Relaxed structures: SnGeSTe

A uniaxial stress strained SnGeSTe along [010]. Positive strain is tensile. Indices refer to the conventional cell of the ordered crystal (Pm). The atoms and the rest of the lattice relaxed, so that the only stress is the imposed one.

SnGeSTe (Pm), relaxed in rev-vdW-DF2 (VASP):
{"group": "Pm", "cell": {"a": 4.596, "b": 4.08, "c": 11.294, "beta": 90.96}, "sites": [["Ge", "1b", 0.1399, 0.5, 0.8687], ["Ge", "1b", 0.3986, 0.5, 0.3903], ["S", "1a", 0.4699, 0, 0.8539], ["S", "1b", 0.0031, 0.5, 0.6627], ["Sn", "1a", 0.6227, 0, 0.6257], ["Sn", "1a", 0.9059, 0, 0.0886], ["Te", "1a", 0.9925, 0, 0.3625], ["Te", "1b", 0.4673, 0.5, 0.1476]]}

SnGeSTe (Pm), -3% uniaxial strain along [010], relaxed in r2SCAN+rVV10 (VASP):
{"group": "Pm", "cell": {"a": 4.808, "b": 3.904, "c": 11.257, "beta": 90.93}, "sites": [["Ge", "1b", 0.1429, 0.5, 0.8709], ["Ge", "1b", 0.3969, 0.5, 0.3857], ["S", "1a", 0.4586, 0, 0.8489], ["S", "1b", 0.9881, 0.5, 0.6679], ["Sn", "1a", 0.6284, 0, 0.6254], ["Sn", "1a", 0.903, 0, 0.0938], ["Te", "1a", 0.0063, 0, 0.363], ["Te", "1b", 0.4758, 0.5, 0.1445]]}

SnGeSTe (Pm), -3% uniaxial strain along [010], relaxed in rev-vdW-DF2 (VASP):
{"group": "Pm", "cell": {"a": 4.706, "b": 3.957, "c": 11.303, "beta": 91.07}, "sites": [["Ge", "1b", 0.1466, 0.5, 0.8701], ["Ge", "1b", 0.3924, 0.5, 0.3911], ["S", "1a", 0.4744, 0, 0.853], ["S", "1b", 0.0065, 0.5, 0.6637], ["Sn", "1a", 0.6307, 0, 0.6242], ["Sn", "1a", 0.8966, 0, 0.0876], ["Te", "1a", 0.9903, 0, 0.3623], ["Te", "1b", 0.4626, 0.5, 0.148]]}

SnGeSTe (Pm), -1.5% uniaxial strain along [010], relaxed in r2SCAN+rVV10 (VASP):
{"group": "Pm", "cell": {"a": 4.75, "b": 3.964, "c": 11.243, "beta": 90.89}, "sites": [["Ge", "1b", 0.1406, 0.5, 0.8703], ["Ge", "1b", 0.3987, 0.5, 0.3861], ["S", "1a", 0.4575, 0, 0.8495], ["S", "1b", 0.9876, 0.5, 0.6673], ["Sn", "1a", 0.6257, 0, 0.626], ["Sn", "1a", 0.906, 0, 0.0935], ["Te", "1a", 0.0066, 0, 0.3627], ["Te", "1b", 0.4773, 0.5, 0.1447]]}

SnGeSTe (Pm), -1.5% uniaxial strain along [010], relaxed in rev-vdW-DF2 (VASP):
{"group": "Pm", "cell": {"a": 4.649, "b": 4.018, "c": 11.296, "beta": 91.05}, "sites": [["Ge", "1b", 0.1429, 0.5, 0.8693], ["Ge", "1b", 0.3961, 0.5, 0.3909], ["S", "1a", 0.472, 0, 0.8534], ["S", "1b", 0.0045, 0.5, 0.6631], ["Sn", "1a", 0.6261, 0, 0.6249], ["Sn", "1a", 0.9014, 0, 0.088], ["Te", "1a", 0.9919, 0, 0.3624], ["Te", "1b", 0.4651, 0.5, 0.1479]]}

SnGeSTe (Pm), +1.5% uniaxial strain along [010], relaxed in r2SCAN+rVV10 (VASP):
{"group": "Pm", "cell": {"a": 4.638, "b": 4.085, "c": 11.244, "beta": 90.88}, "sites": [["Ge", "1b", 0.1376, 0.5, 0.8687], ["Ge", "1b", 0.4022, 0.5, 0.3861], ["S", "1a", 0.456, 0, 0.8503], ["S", "1b", 0.9869, 0.5, 0.6661], ["Sn", "1a", 0.6206, 0, 0.6273], ["Sn", "1a", 0.9111, 0, 0.0938], ["Te", "1a", 0.0068, 0, 0.3626], ["Te", "1b", 0.4789, 0.5, 0.1451]]}

SnGeSTe (Pm), +1.5% uniaxial strain along [010], relaxed in rev-vdW-DF2 (VASP):
{"group": "Pm", "cell": {"a": 4.545, "b": 4.14, "c": 11.29, "beta": 91.01}, "sites": [["Ge", "1b", 0.1375, 0.5, 0.8677], ["Ge", "1b", 0.4018, 0.5, 0.3902], ["S", "1a", 0.4681, 0, 0.8541], ["S", "1b", 0.0017, 0.5, 0.662], ["Sn", "1a", 0.6189, 0, 0.6263], ["Sn", "1a", 0.9094, 0, 0.0893], ["Te", "1a", 0.9938, 0, 0.3627], ["Te", "1b", 0.4688, 0.5, 0.1476]]}

SnGeSTe (Pm), +3% uniaxial strain along [010], relaxed in r2SCAN+rVV10 (VASP):
{"group": "Pm", "cell": {"a": 4.583, "b": 4.145, "c": 11.245, "beta": 90.88}, "sites": [["Ge", "1b", 0.1353, 0.5, 0.8676], ["Ge", "1b", 0.4042, 0.5, 0.3858], ["S", "1a", 0.4548, 0, 0.8507], ["S", "1b", 0.9862, 0.5, 0.6654], ["Sn", "1a", 0.6172, 0, 0.628], ["Sn", "1a", 0.9151, 0, 0.0946], ["Te", "1a", 0.007, 0, 0.3628], ["Te", "1b", 0.4802, 0.5, 0.1452]]}

SnGeSTe (Pm), +3% uniaxial strain along [010], relaxed in rev-vdW-DF2 (VASP):
{"group": "Pm", "cell": {"a": 4.494, "b": 4.202, "c": 11.29, "beta": 91.04}, "sites": [["Ge", "1b", 0.1344, 0.5, 0.8668], ["Ge", "1b", 0.4055, 0.5, 0.3895], ["S", "1a", 0.4659, 0, 0.8545], ["S", "1b", 0.9999, 0.5, 0.6613], ["Sn", "1a", 0.6144, 0, 0.6271], ["Sn", "1a", 0.9138, 0, 0.0904], ["Te", "1a", 0.9953, 0, 0.3631], ["Te", "1b", 0.4707, 0.5, 0.1473]]}

SnGeSTe (Pm), +3% uniaxial strain along [010], other dimensions held, relaxed in r2SCAN+rVV10 (VASP):
{"group": "Pm", "cell": {"a": 4.694, "b": 4.145, "c": 11.236, "beta": 90.88}, "sites": [["Ge", "1b", 0.1369, 0.5, 0.868], ["Ge", "1b", 0.4032, 0.5, 0.3847], ["S", "1a", 0.4493, 0, 0.8496], ["S", "1b", 0.981, 0.5, 0.6665], ["Sn", "1a", 0.6216, 0, 0.6288], ["Sn", "1a", 0.9098, 0, 0.096], ["Te", "1a", 0.0141, 0, 0.3625], ["Te", "1b", 0.4841, 0.5, 0.144]]}

SnGeSTe (Pm), +3% uniaxial strain along [010], other dimensions held, relaxed in rev-vdW-DF2 (VASP):
{"group": "Pm", "cell": {"a": 4.596, "b": 4.202, "c": 11.292, "beta": 91.02}, "sites": [["Ge", "1b", 0.1379, 0.5, 0.8671], ["Ge", "1b", 0.4019, 0.5, 0.3884], ["S", "1a", 0.4619, 0, 0.8535], ["S", "1b", 0.9961, 0.5, 0.6623], ["Sn", "1a", 0.6208, 0, 0.6279], ["Sn", "1a", 0.9084, 0, 0.092], ["Te", "1a", 0.0001, 0, 0.3626], ["Te", "1b", 0.4728, 0.5, 0.1462]]}
